Relaxed structures: RhPd2

In RhPd2, one Rh atom in 9 was replaced by Ru, Hf or Ir. All runs used one cell of 27 atoms, in which the atoms and the lattice relaxed.

RhPd2 (I4/mmm), spin-polarized, relaxed in r2SCAN:
{"group": "I4/mmm", "cell": {"a": 2.736, "c": 11.782}, "sites": [["Pd", "4e", 0, 0, 0.3364], ["Rh", "2a", 0, 0, 0]]}

RhPd2 (I4/mmm), spin-polarized, relaxed in PBEsol:
{"group": "I4/mmm", "cell": {"a": 2.721, "c": 11.544}, "sites": [["Pd", "4e", 0, 0, 0.336], ["Rh", "2a", 0, 0, 0]]}

Ru substituting for Rh in RhPd2 (I4/mmm), 1 in 9, spin-polarized, relaxed in r2SCAN:
{"group": "I4/mmm", "cell": {"a": 8.206, "c": 11.795}, "sites": [["Pd", "4e", 0, 0, 0.3382], ["Pd", "16m", 0.1664, 0.1664, 0.1648], ["Pd", "16n", 0, 0.3339, 0.337], ["Rh", "8h", 0.1681, 0.1681, 0.5], ["Rh", "8i", 0, 0.3284, 0], ["Ru", "2a", 0, 0, 0]]}

Ru substituting for Rh in RhPd2 (I4/mmm), 1 in 9, spin-polarized, relaxed in PBEsol:
{"group": "I4/mmm", "cell": {"a": 8.16, "c": 11.532}, "sites": [["Pd", "4e", 0, 0, 0.3365], ["Pd", "16m", 0.1662, 0.1662, 0.1642], ["Pd", "16n", 0, 0.3339, 0.3366], ["Rh", "8h", 0.1667, 0.1667, 0.5], ["Rh", "8i", 0, 0.3289, 0], ["Ru", "2a", 0, 0, 0]]}

Hf substituting for Rh in RhPd2 (I4/mmm), 1 in 9, spin-polarized, relaxed in r2SCAN:
{"group": "I4/mmm", "cell": {"a": 8.252, "c": 11.78}, "sites": [["Hf", "2a", 0, 0, 0], ["Pd", "4e", 0, 0, 0.339], ["Pd", "16m", 0.1666, 0.1666, 0.165], ["Pd", "16n", 0, 0.3335, 0.3367], ["Rh", "8h", 0.1699, 0.1699, 0.5], ["Rh", "8i", 0, 0.3323, 0]]}

Hf substituting for Rh in RhPd2 (I4/mmm), 1 in 9, spin-polarized, relaxed in PBEsol:
{"group": "I4/mmm", "cell": {"a": 8.213, "c": 11.522}, "sites": [["Hf", "2a", 0, 0, 0], ["Pd", "4e", 0, 0, 0.3369], ["Pd", "16m", 0.1672, 0.1672, 0.1645], ["Pd", "16n", 0, 0.3335, 0.3358], ["Rh", "8h", 0.1683, 0.1683, 0.5], ["Rh", "8i", 0, 0.3329, 0]]}

Ir substituting for Rh in RhPd2 (I4/mmm), 1 in 9, spin-polarized, relaxed in r2SCAN:
{"group": "I4/mmm", "cell": {"a": 8.208, "c": 11.786}, "sites": [["Ir", "2a", 0, 0, 0], ["Pd", "4e", 0, 0, 0.3374], ["Pd", "16m", 0.1667, 0.1667, 0.1644], ["Pd", "16n", 0, 0.3341, 0.3371], ["Rh", "8h", 0.1665, 0.1665, 0.5], ["Rh", "8i", 0, 0.3293, 0]]}

Ir substituting for Rh in RhPd2 (I4/mmm), 1 in 9, spin-polarized, relaxed in PBEsol:
{"group": "I4/mmm", "cell": {"a": 8.165, "c": 11.538}, "sites": [["Ir", "2a", 0, 0, 0], ["Pd", "4e", 0, 0, 0.3364], ["Pd", "16m", 0.1666, 0.1666, 0.1644], ["Pd", "16n", 0, 0.3337, 0.3364], ["Rh", "8h", 0.1664, 0.1664, 0.5], ["Rh", "8i", 0, 0.3312, 0]]}
